Relaxed structures: Li2TiO3

One point defect at a time was put into Li2TiO3: Li vacancy (site 2 of 2); O vacancy (site 1 of 2); Li-on-Ti antisite. The perfect cell has 36 atoms. Its lattice was held, and the atoms relaxed.

Li2TiO3 (C2/c), relaxed in r2SCAN (VASP):
{"group": "C2/c", "cell": {"a": 5.146, "b": 8.573, "c": 5.032, "beta": 111.88}, "sites": [["Li", "4e", 0, 0.0809, 0.75], ["Li", "4e", 0, 0.2429, 0.25], ["O", "4c", 0.25, 0.25, 0], ["O", "8f", 0.2236, 0.4257, 0.5113], ["Ti", "4e", 0, 0.4104, 0.75]]}

A neutral Li vacancy (site 2 of 2) in Li2TiO3 (C2/c), 36-atom cell, spin-polarized, relaxed in r2SCAN (VASP):
35
Lattice="0.6946 -4.2866 4.6703 0.6946 4.2866 4.6703 -7.024 0 4.6648" pbc="T T T"
Li -0.464 -0.694 1.143
O -2.381 -0.639 2.385
Li -1.409 -2.081 3.501
Li -1.409 0.696 3.501
O -3.091 -2.141 4.635
O -5.591 -0.588 4.584
O -0.436 -0.639 4.618
O -3.311 0.628 4.737
O -0.576 2.142 4.662
Li 0.214 -2.214 5.826
Ti -4.921 0.725 5.834
Ti 0.286 0.785 5.798
Li -2.337 2.073 5.847
Ti -2.409 -3.502 5.875
Li -2.354 -0.694 5.86
O -6.53 0.628 6.93
O -1.359 0.625 6.946
O -1.546 -2.145 7.011
O 0.899 -0.633 7.048
O -4.109 2.146 7.023
O 0.968 2.146 7.038
O -4.25 -0.588 7.083
Ti -5.878 -0.822 8.124
Li -3.303 -2.071 8.155
Ti -0.714 -0.717 8.172
Li -5.844 2.216 8.183
Ti -3.269 3.465 8.214
Li -3.414 0.711 8.296
O -5.037 -2.141 9.315
O -2.328 -0.633 9.296
O -5.215 0.604 9.355
O -0.07 0.625 9.398
Li -4.226 -0.679 10.504
O -3.238 0.604 11.653
Li -5.038 0.711 12.713

A neutral Li vacancy (site 2 of 2) in Li2TiO3 (C2/c), 36-atom cell, spin-polarized, relaxed in PBEsol (VASP) (doubtful):
35
Lattice="0.6941 -4.2789 4.6596 0.6941 4.2789 4.6596 -7.0098 0 4.6528" pbc="T T T"
Li -0.451 -0.695 1.136
O -2.378 -0.638 2.379
Li -1.405 -2.092 3.493
Li -1.405 0.697 3.493
O -3.087 -2.136 4.625
O -5.58 -0.587 4.574
O -0.433 -0.638 4.607
O -3.307 0.628 4.722
O -0.576 2.137 4.653
Li 0.217 -2.201 5.816
Ti -4.91 0.712 5.819
Ti 0.282 0.784 5.781
Li -2.334 2.078 5.83
Ti -2.399 -3.495 5.865
Li -2.36 -0.695 5.85
O -6.514 0.628 6.916
O -1.359 0.624 6.932
O -1.541 -2.142 6.993
O 0.896 -0.632 7.03
O -4.1 2.145 7.005
O 0.97 2.143 7.02
O -4.241 -0.587 7.064
Li -3.292 -2.077 8.137
Ti -5.863 -0.823 8.106
Ti -0.711 -0.706 8.153
Li -5.834 2.202 8.161
Ti -3.264 3.456 8.192
Li -3.401 0.715 8.275
O -5.027 -2.134 9.293
O -2.319 -0.632 9.275
O -5.206 0.608 9.335
O -0.064 0.624 9.373
Li -4.216 -0.677 10.479
O -3.227 0.608 11.623
Li -5.031 0.715 12.682

A neutral Li-on-Ti antisite in Li2TiO3 (C2/c), 36-atom cell, spin-polarized, relaxed in r2SCAN (VASP):
36
Lattice="0.6946 -4.2866 4.6703 0.6946 4.2866 4.6703 -7.024 0 4.6648" pbc="T T T"
Li -0.371 -0.691 1.107
O -2.374 -0.642 2.399
Li -1.409 -2.08 3.501
Li -1.409 0.659 3.501
O -0.444 -0.642 4.603
O -3.133 -2.162 4.686
O -5.541 -0.658 4.661
O -3.279 0.625 4.719
O -0.598 2.121 4.65
Ti -2.359 -3.501 5.812
Li 0.271 -2.22 5.797
Li -4.921 1.026 5.834
Li -2.446 -0.691 5.896
Ti 0.236 0.785 5.861
Li -2.394 2.067 5.876
O -6.562 0.625 6.948
O -1.525 -2.165 7.023
O -4.3 -0.658 7.006
O -1.383 0.618 6.953
O 1.01 2.124 6.987
O 0.894 -0.648 7.062
O -4.098 2.227 7.098
Li -3.312 0.712 8.121
Li -5.843 2.114 8.072
Ti -3.282 3.492 8.125
Li -5.835 -3.574 8.217
Ti -5.865 -0.794 8.213
Ti -0.714 -0.785 8.172
Li -3.304 -2.173 8.266
O -5.049 -2.059 9.24
O -2.323 -0.648 9.281
O -0.045 0.618 9.391
O -5.212 0.656 9.384
Li -4.226 -0.703 10.504
Li -4.226 2.082 10.504
O -3.241 0.656 11.624

A neutral Li-on-Ti antisite in Li2TiO3 (C2/c), 36-atom cell, spin-polarized, relaxed in PBEsol (VASP):
36
Lattice="0.6941 -4.2789 4.6596 0.6941 4.2789 4.6596 -7.0098 0 4.6528" pbc="T T T"
Li -0.342 -0.676 1.069
O -2.373 -0.638 2.372
Li -1.405 -2.076 3.493
Li -1.405 0.682 3.493
Ti -3.964 -0.74 3.551
O -0.438 -0.638 4.614
O -0.599 2.132 4.649
O -3.135 -2.144 4.686
O -3.264 0.628 4.693
Ti -2.344 -3.509 5.837
Li 0.264 -2.214 5.798
Ti 0.227 0.77 5.809
Li -4.91 0.887 5.819
Li -2.381 2.064 5.848
Li -2.469 -0.676 5.917
O -6.557 0.628 6.946
O -1.377 0.63 6.947
O -1.517 -2.147 6.996
O 0.884 -0.64 7.029
O 1.018 2.135 6.959
O -4.232 -0.72 7.103
O -4.073 2.211 7.083
Li -5.779 -3.572 8.136
Ti -5.856 -0.74 8.087
Li -5.861 2.128 8.052
Li -3.265 -2.15 8.246
Ti -0.711 -0.75 8.153
Li -3.347 0.707 8.162
O -5.053 -2.068 9.215
O -4.894 3.559 9.195
O -2.307 -0.64 9.276
O -0.046 0.63 9.358
O -5.197 0.655 9.362
Li -4.216 -0.742 10.479
Li -4.216 2.102 10.479
O -3.236 0.655 11.596
